Relaxed structures: In2PSb

In In2PSb, one Sb atom in 7 was replaced by Se or Sn. All runs used one cell of 28 atoms, in which the atoms and the lattice relaxed.

Se substituting for Sb in In2PSb (R3m), 1 in 7, relaxed in r2SCAN:
{"group": "R3", "cell": {"a": 11.657, "c": 21.58}, "sites": [["In", "3a", 0, 0, 0.3649], ["In", "3a", 0, 0, 0.8498], ["In", "9b", 0.0468, 0.8084, 0.0314], ["In", "9b", 0.0537, 0.8144, 0.5149], ["In", "9b", 0.1415, 0.4298, 0.3659], ["In", "9b", 0.1447, 0.4322, 0.85], ["P", "3a", 0, 0, 0.7316], ["P", "9b", 0.0493, 0.8101, 0.3962], ["P", "9b", 0.1449, 0.4321, 0.7318], ["Sb", "9b", 0.0486, 0.8079, 0.8998], ["Sb", "9b", 0.1465, 0.426, 0.234], ["Se", "3a", 0, 0, 0.2318]]}

Sn substituting for Sb in In2PSb (R3m), 1 in 7, relaxed in r2SCAN:
{"group": "R3", "cell": {"a": 11.584, "c": 21.876}, "sites": [["In", "3a", 0, 0, 0.3625], ["In", "3a", 0, 0, 0.8485], ["In", "9b", 0.0474, 0.8079, 0.5164], ["In", "9b", 0.0476, 0.8092, 0.0307], ["In", "9b", 0.1438, 0.4276, 0.3636], ["In", "9b", 0.147, 0.4343, 0.848], ["P", "3a", 0, 0, 0.7316], ["P", "9b", 0.0472, 0.809, 0.3998], ["P", "9b", 0.1418, 0.4273, 0.7312], ["Sb", "9b", 0.0506, 0.8115, 0.9006], ["Sb", "9b", 0.1415, 0.4274, 0.2336], ["Sn", "3a", 0, 0, 0.2356]]}
